Relaxed structures: CdZn5S3Se3

The amount of Ga in CdZn5S3Se3 was varied, by putting it in place of one Zn atom (site 5 of 5) in cells of 48 and 12 atoms. In each cell the atoms and the lattice relaxed.

CdZn5S3Se3 (P3m1), relaxed in LDA (Quantum ESPRESSO):
{"group": "P3m1", "cell": {"a": 3.87, "c": 19.242}, "sites": [["Cd", "1a", 0, 0, 0.6678], ["S", "1a", 0, 0, 0.445], ["S", "1b", "1/3", "2/3", 0.2895], ["S", "1c", "2/3", "1/3", 0.134], ["Se", "1a", 0, 0, 0.8012], ["Se", "1b", "1/3", "2/3", 0.9701], ["Se", "1c", "2/3", "1/3", 0.6055], ["Zn", "1a", 0, 0, 0.3256], ["Zn", "1b", "1/3", "2/3", 0.1703], ["Zn", "1b", "1/3", "2/3", 0.8454], ["Zn", "1c", "2/3", "1/3", 0.0149], ["Zn", "1c", "2/3", "1/3", 0.4807]]}

Ga substituting for Zn (site 5 of 5) in CdZn5S3Se3 (P3m1), 5% Ga, spin-polarized, relaxed in r2SCAN (VASP):
{"group": "P3m1", "cell": {"a": 7.919, "c": 19.651}, "sites": [["Cd", "1c", "2/3", "1/3", 0.6645], ["Cd", "3d", 0.1667, 0.3334, 0.6671], ["Ga", "1a", 0, 0, 0.014], ["S", "1a", 0, 0, 0.1374], ["S", "1b", "1/3", "2/3", 0.2898], ["S", "1c", "2/3", "1/3", 0.4456], ["S", "3d", 0.0001, 0.5001, 0.1341], ["S", "3d", 0.1665, 0.3331, 0.445], ["S", "3d", 0.334, 0.167, 0.2901], ["Se", "1a", 0, 0, 0.6058], ["Se", "1b", "1/3", "2/3", 0.9706], ["Se", "1c", "2/3", "1/3", 0.7987], ["Se", "3d", 0.0019, 0.5009, 0.6052], ["Se", "3d", 0.1669, 0.3338, 0.8017], ["Se", "3d", 0.3425, 0.1713, 0.9688], ["Zn", "1a", 0, 0, 0.481], ["Zn", "1b", "1/3", "2/3", 0.1714], ["Zn", "1b", "1/3", "2/3", 0.8455], ["Zn", "1c", "2/3", "1/3", 0.3271], ["Zn", "3d", 0.0006, 0.5003, 0.4806], ["Zn", "3d", 0.0021, 0.501, 0.0158], ["Zn", "3d", 0.1666, 0.3332, 0.3264], ["Zn", "3d", 0.3359, 0.1679, 0.8431], ["Zn", "3d", 0.3361, 0.1681, 0.1717]]}

Ga substituting for Zn (site 5 of 5) in CdZn5S3Se3 (P3m1), 5% Ga, spin-polarized, relaxed in PBEsol (VASP):
{"group": "P3m1", "cell": {"a": 7.873, "c": 19.536}, "sites": [["Cd", "1c", "2/3", "1/3", 0.6648], ["Cd", "3d", 0.1667, 0.3335, 0.667], ["Ga", "1a", 0, 0, 0.014], ["S", "1a", 0, 0, 0.1371], ["S", "1b", "1/3", "2/3", 0.29], ["S", "1c", "2/3", "1/3", 0.4455], ["S", "3d", 0.0003, 0.5001, 0.1346], ["S", "3d", 0.1665, 0.333, 0.4449], ["S", "3d", 0.3338, 0.1669, 0.2902], ["Se", "1a", 0, 0, 0.6058], ["Se", "1b", "1/3", "2/3", 0.9703], ["Se", "1c", "2/3", "1/3", 0.7987], ["Se", "3d", 0.0016, 0.5008, 0.6052], ["Se", "3d", 0.1668, 0.3335, 0.8013], ["Se", "3d", 0.3421, 0.171, 0.969], ["Zn", "1a", 0, 0, 0.4808], ["Zn", "1b", "1/3", "2/3", 0.1715], ["Zn", "1b", "1/3", "2/3", 0.8448], ["Zn", "1c", "2/3", "1/3", 0.3268], ["Zn", "3d", 0.0006, 0.5003, 0.4804], ["Zn", "3d", 0.0027, 0.5013, 0.0164], ["Zn", "3d", 0.1666, 0.3332, 0.3262], ["Zn", "3d", 0.3355, 0.1677, 0.8432], ["Zn", "3d", 0.3362, 0.1681, 0.1717]]}

Ga substituting for Zn (site 5 of 5) in CdZn5S3Se3 (P3m1), 20% Ga, relaxed in r2SCAN (VASP) (doubtful):
12
Lattice="2.0179 -3.4951 0 2.0179 3.4951 0 0 0 19.4469" pbc="T T T"
Ga 2.018 -1.165 0.262
S 2.018 -1.165 2.644
Zn 2.018 1.165 3.33
S 2.018 1.165 5.648
Zn 0 0 6.34
S 0 0 8.666
Zn 2.018 -1.165 9.336
Se 2.018 -1.165 11.792
Cd 0 0 12.93
Se 0 0 15.599
Zn 2.018 1.165 16.376
Se 2.018 1.165 18.896

Ga substituting for Zn (site 5 of 5) in CdZn5S3Se3 (P3m1), 20% Ga, relaxed in PBEsol (VASP):
12
Lattice="2.0044 -3.4717 0 2.0044 3.4717 0 0 0 19.3474" pbc="T T T"
Ga 2.004 -1.157 0.29
S 2.004 -1.157 2.641
Zn 2.004 1.157 3.31
S 2.004 1.157 5.619
Zn 0 0 6.305
S 0 0 8.621
Zn 2.004 -1.157 9.279
Se 2.004 -1.157 11.729
Cd 0 0 12.86
Se 0 0 15.512
Zn 2.004 1.157 16.28
Se 2.004 1.157 18.8

Ga substituting for Zn (site 5 of 5) in CdZn5S3Se3 (P3m1), 20% Ga, relaxed in LDA (Quantum ESPRESSO):
12
Lattice="1.9783 -3.4265 0 1.9783 3.4265 0 0 0 19.0833" pbc="T T T"
Ga 1.978 -1.142 0.292
S 1.978 -1.142 2.612
Zn 1.978 1.142 3.258
S 1.978 1.142 5.543
Zn 0 0 6.209
S 0 0 8.502
Zn 1.978 -1.142 9.147
Se 1.978 -1.142 11.566
Cd 0 0 12.69
Se 0 0 15.304
Zn 1.978 1.142 16.062
Se 1.978 1.142 18.545
